Relaxed structures: Ta2Nb2SiC2

The Nb and Ta atoms of Ta2Nb2SiC2 were arranged in different patterns on the sites that they share. All patterns used one cell of 14 atoms with 8 of these sites, and the atoms and the lattice relaxed.

Ta2Nb2SiC2 (R3m), R3m order with 43% unlike pairs, relaxed in r2SCAN (VASP):
{"group": "R3m", "cell": {"a": 3.115, "c": 35.046}, "sites": [["C", "3a", 0, 0, 0.5123], ["C", "3a", 0, 0, 0.9875], ["Nb", "3a", 0, 0, 0.6189], ["Nb", "3a", 0, 0, 0.811], ["Si", "3a", 0, 0, 0.0844], ["Ta", "3a", 0, 0, 0.2141], ["Ta", "3a", 0, 0, 0.3567]]}

Ta2Nb2SiC2 (R3m), R3m order with 43% unlike pairs, relaxed in PBEsol (VASP):
{"group": "R3m", "cell": {"a": 3.098, "c": 34.815}, "sites": [["C", "3a", 0, 0, 0.5124], ["C", "3a", 0, 0, 0.9874], ["Nb", "3a", 0, 0, 0.619], ["Nb", "3a", 0, 0, 0.811], ["Si", "3a", 0, 0, 0.0844], ["Ta", "3a", 0, 0, 0.2142], ["Ta", "3a", 0, 0, 0.3565]]}

Ta2Nb2SiC2 (R3m), R3m order with 29% unlike pairs, unstable to distortion according to a learned potential, relaxed in r2SCAN (VASP):
{"group": "R3m", "cell": {"a": 3.12, "c": 69.813}, "sites": [["C", "3a", 0, 0, 0.2563], ["C", "3a", 0, 0, 0.4935], ["C", "3a", 0, 0, 0.7556], ["C", "3a", 0, 0, 0.9938], ["Nb", "3a", 0, 0, 0.107], ["Nb", "3a", 0, 0, 0.3098], ["Nb", "3a", 0, 0, 0.6787], ["Nb", "3a", 0, 0, 0.9056], ["Si", "3a", 0, 0, 0.0425], ["Si", "3a", 0, 0, 0.5422], ["Ta", "3a", 0, 0, 0.1784], ["Ta", "3a", 0, 0, 0.4052], ["Ta", "3a", 0, 0, 0.6072], ["Ta", "3a", 0, 0, 0.8093]]}

Ta2Nb2SiC2 (R3m), R3m order with 29% unlike pairs, unstable to distortion according to a learned potential, relaxed in PBEsol (VASP):
{"group": "R3m", "cell": {"a": 3.101, "c": 69.416}, "sites": [["C", "3a", 0, 0, 0.2564], ["C", "3a", 0, 0, 0.4935], ["C", "3a", 0, 0, 0.7558], ["C", "3a", 0, 0, 0.9938], ["Nb", "3a", 0, 0, 0.1069], ["Nb", "3a", 0, 0, 0.3098], ["Nb", "3a", 0, 0, 0.6785], ["Nb", "3a", 0, 0, 0.9057], ["Si", "3a", 0, 0, 0.0423], ["Si", "3a", 0, 0, 0.5422], ["Ta", "3a", 0, 0, 0.1783], ["Ta", "3a", 0, 0, 0.4052], ["Ta", "3a", 0, 0, 0.6073], ["Ta", "3a", 0, 0, 0.8093]]}

Ta2Nb2SiC2 (R3m), R3m order with 21% unlike pairs, unstable to distortion according to a learned potential, relaxed in r2SCAN (VASP):
{"group": "R3m", "cell": {"a": 3.125, "c": 69.571}, "sites": [["C", "3a", 0, 0, 0.2561], ["C", "3a", 0, 0, 0.4933], ["C", "3a", 0, 0, 0.7558], ["C", "3a", 0, 0, 0.9938], ["Nb", "3a", 0, 0, 0.1785], ["Nb", "3a", 0, 0, 0.3097], ["Nb", "3a", 0, 0, 0.6787], ["Nb", "3a", 0, 0, 0.9053], ["Si", "3a", 0, 0, 0.0425], ["Si", "3a", 0, 0, 0.5422], ["Ta", "3a", 0, 0, 0.1072], ["Ta", "3a", 0, 0, 0.4053], ["Ta", "3a", 0, 0, 0.607], ["Ta", "3a", 0, 0, 0.8094]]}

Ta2Nb2SiC2 (R3m), R3m order with 21% unlike pairs, unstable to distortion according to a learned potential, relaxed in PBEsol (VASP):
{"group": "R3m", "cell": {"a": 3.104, "c": 69.245}, "sites": [["C", "3a", 0, 0, 0.0062], ["C", "3a", 0, 0, 0.244], ["C", "3a", 0, 0, 0.5065], ["C", "3a", 0, 0, 0.7438], ["Nb", "3a", 0, 0, 0.0946], ["Nb", "3a", 0, 0, 0.3215], ["Nb", "3a", 0, 0, 0.6903], ["Nb", "3a", 0, 0, 0.8216], ["Si", "3a", 0, 0, 0.4579], ["Si", "3a", 0, 0, 0.9577], ["Ta", "3a", 0, 0, 0.1905], ["Ta", "3a", 0, 0, 0.3929], ["Ta", "3a", 0, 0, 0.5947], ["Ta", "3a", 0, 0, 0.8928]]}

Ta2Nb2SiC2 (R3m), R3m order with 14% unlike pairs, unstable to distortion according to a learned potential, relaxed in r2SCAN (VASP):
{"group": "R3m", "cell": {"a": 3.121, "c": 69.747}, "sites": [["C", "3a", 0, 0, 0.006], ["C", "3a", 0, 0, 0.244], ["C", "3a", 0, 0, 0.5067], ["C", "3a", 0, 0, 0.7441], ["Nb", "3a", 0, 0, 0.0948], ["Nb", "3a", 0, 0, 0.3931], ["Nb", "3a", 0, 0, 0.6903], ["Nb", "3a", 0, 0, 0.8216], ["Si", "3a", 0, 0, 0.4579], ["Si", "3a", 0, 0, 0.9574], ["Ta", "3a", 0, 0, 0.1906], ["Ta", "3a", 0, 0, 0.3213], ["Ta", "3a", 0, 0, 0.5944], ["Ta", "3a", 0, 0, 0.8927]]}

Ta2Nb2SiC2 (R3m), R3m order with 14% unlike pairs, unstable to distortion according to a learned potential, relaxed in PBEsol (VASP):
{"group": "R3m", "cell": {"a": 3.101, "c": 69.395}, "sites": [["C", "3a", 0, 0, 0.0061], ["C", "3a", 0, 0, 0.2439], ["C", "3a", 0, 0, 0.5065], ["C", "3a", 0, 0, 0.744], ["Nb", "3a", 0, 0, 0.0947], ["Nb", "3a", 0, 0, 0.3931], ["Nb", "3a", 0, 0, 0.6904], ["Nb", "3a", 0, 0, 0.8216], ["Si", "3a", 0, 0, 0.4579], ["Si", "3a", 0, 0, 0.9576], ["Ta", "3a", 0, 0, 0.1905], ["Ta", "3a", 0, 0, 0.3215], ["Ta", "3a", 0, 0, 0.5944], ["Ta", "3a", 0, 0, 0.8927]]}
